BiSbSeTe2 (Imm2)

The starting structure is that of Sb2Te3 (Immm), with 1/2 of the Sb replaced by Bi and 1/3 of the Te replaced by Se in one ordered arrangement.

VASP relaxed the cell in PBEsol, with PBE PAW potentials (Se, Sb, Te, Bi_d), a 450 eV cutoff, Gaussian smearing of 0.1 eV. A copy was also relaxed with the machine-learned potential MACE-MPA-0.

Computing times, on virtual CPUs of a shared server
Method | k-points | One run
PBEsol (VASP) | 8×8×8 | 3.6 min on 4 CPUs
r2SCAN+D3(BJ) (VASP) | 8×8×8 | 4.8 min on 4 CPUs
MACE-MPA-0 | n/a | under 1 s on 1 CPU
One run is the wall time to compute the 10-atom cell from scratch, at fixed geometry with those k-points, plus any analysis of its bands, orbitals and charges, which differs between methods.

A machine-learned potential finds that this structure, once disturbed, distorts and gains at least 101 meV per atom. The density of states is a broadened average over interpolated bands, and can be 20% or more from the value at the Fermi level itself.

Property | Method and value
Formation energy (eV/atom) | PBEsol gives −0.051, MACE-MPA-0 gives −0.077
Volume per atom (Å³) | PBEsol gives 29.73, MACE-MPA-0 gives 31.70
Density of states at E_F (states/eV per atom) | PBEsol gives 0.65

It has no band gap in PBEsol.

At 0 K, MACE-MPA-0 finds it unstable, with imaginary vibration at the zone centre (down to 36i cm⁻¹).

The crystal is orthorhombic (Imm2). Its primitive cell in extended XYZ format, in Å:
10
Lattice="-4.3712 0 0 0 6.1457 0 2.1856 -3.0728 -11.0653" pbc="T T T"
Se 0 0 -6.704
Se -2.186 0 -0.083
Sb -2.186 0 -8.647
Sb -2.186 0 -4.455
Te -2.186 3.073 -8.925
Te 0 0 -2.382
Te -2.186 3.073 -4.36
Te 0 0 -10.892
Bi 0 3.073 -2.094
Bi 0 3.073 -6.785